Crystal record: InAl7As5Bi3 (R3m)

InAl7As5Bi3 was derived from InAl7As5Sb3 (R3m; itself made from AlAs by substitution) by replacing Sb by Bi.

The geometry is from r2SCAN (our DFT code, 500 eV cutoff) under symmetry constraints. Single-point runs followed with the hybrid HSE06 (VASP). Values from PBEsol (our DFT code) and the hybrid PBE0+SOC (our DFT code) follow a separate relaxation.

Computing times, on virtual CPUs of a shared Intel Xeon server
Method | k-points | One run
r2SCAN (our DFT code) | 7×7×7 | 3.3 min on 6 CPUs
PBEsol (our DFT code) | 7×7×7 | 2.3 min on 6 CPUs
OFR2 (VASP) | 7×7×7 | not given
HSE06 (VASP) | 4×4×4 | not given
PBE0+SOC (our DFT code) | 4×4×4 | 13 min on 16 CPUs
One run is the wall time to compute the 16-atom cell from scratch, at fixed geometry with those k-points, plus any analysis of its bands, orbitals and charges, which differs between methods. Semilocal runs correct the energies, forces and stresses of PBE0+SOC (our DFT code) for a coarse k-mesh, and a single run's time leaves them out.

PBE0 is a global hybrid on PBE. PBE0 typically makes a semiconductor's gap 0.5 eV too wide.

The crystal is trigonal (R3m). Its primitive cell in extended XYZ format, in Å:
16
Lattice="4.2292 0 0 -2.1146 -3.6626 0 0 2.4417 -27.7034" pbc="T T T"
Al 2.115 1.221 -24.076
Al 0 0 -20.886
Al 2.115 -1.221 -17.095
Al 2.115 1.221 -13.893
Al 0 0 -10.697
Al 2.115 -1.221 -6.904
Al 0 -2.442 -3.706
As 2.115 1.221 -26.527
As 0 0 -23.35
As 2.115 1.221 -16.361
As 0 0 -13.161
As 0 -2.442 -6.174
In 2.115 -1.221 -27.468
Bi 2.115 -1.221 -19.824
Bi 2.115 -1.221 -9.635
Bi 0 0 -2.649

Method | Band gap (eV) | Formation energy (eV/atom) | Volume per atom (Å³) | Highest TO phonon at Γ (cm⁻¹)
r2SCAN | 0.20 | −0.308 | 26.82 | 373
HSE06 | 0.43 | n/a | n/a | n/a
PBEsol | 0.00 | −0.151 | 26.69 | 351
PBE0+SOC | 0.46 | n/a | 26.70 | n/a

The r2SCAN gap is so narrow that the bands may be crossed or inverted.

At 0 K, r2SCAN finds no imaginary vibration at the zone centre.